Crystal record: BaSrIrHg (R3m)

BaSrIrHg was modelled from BaSrIrZn (R3m) by replacing Zn by Hg.

We optimised the atoms and lattice with plane-wave r2SCAN in VASP, keeping the symmetry. For comparison we relaxed it with PBEsol (GPAW), the machine-learned potential PET-OMAD-S and SOGGA11 (VASP).

Computing times, on virtual CPUs of a shared Intel Xeon server
Method | k-points | One run
r2SCAN (VASP) | 10×10×10 | not given
r2SCAN (GPAW) | 10×10×10 | 13 min on 8 CPUs
PBEsol (GPAW) | 10×10×10 | 3.8 min on 8 CPUs
SOGGA11 (VASP) | 10×10×10 | not given
PET-OMAD-S | n/a | under 1 s on 1 CPU
One run is the wall time to compute the 4-atom cell from scratch, at fixed geometry with those k-points, plus any analysis of its bands, orbitals and charges, which differs between methods.

The Fermi velocity is from interpolated bands, which at times puts it 10 to 20% too low. SOGGA11 is a GGA of the Minnesota family, which keeps the gradient expansion to second order and was otherwise fitted to molecules. The density of states is a broadened average over interpolated bands, and can be 20% or more from the value at the Fermi level itself.

Property | Method and value
Formation energy (eV/atom) | r2SCAN gives −0.235, PBEsol gives −0.149, PET-OMAD-S gives −0.179, SOGGA11 gives −0.238
Volume per atom (Å³) | r2SCAN gives 38.35, PBEsol gives 36.54, PET-OMAD-S gives 36.29, SOGGA11 gives 42.91
Bulk modulus (GPa) | PET-OMAD-S gives 28
Density of states at E_F (states/eV per atom) | r2SCAN gives 0.80, PBEsol gives 0.81, SOGGA11 gives 0.84
Mean Fermi velocity (10⁵ m/s) | r2SCAN gives 3.3, PBEsol gives 3.2, SOGGA11 gives 3.4

It has no band gap in r2SCAN. With 13×13×13 k-points in place of 10×10×10, r2SCAN gives a mean Fermi velocity of 3.6 × 10⁵ m/s.

At 0 K, PET-OMAD-S finds no imaginary vibration in a supercell of 32 atoms.

The crystal is trigonal (R3m). Its primitive cell in JSON:
{"lattice_angstrom": [[-4.694, 0.0, 0.0], [2.347, -4.0651, 0.0], [2.347, 1.355, 8.0387]], "species": ["Hg", "Sr", "Ba", "Ir"], "fractional": [[0.1582, 0.5791, 0.7374], [0.6731, 0.8366, 0.5097], [0.9989, 0.9995, 0.9984], [0.4967, 0.2484, 0.7451]]}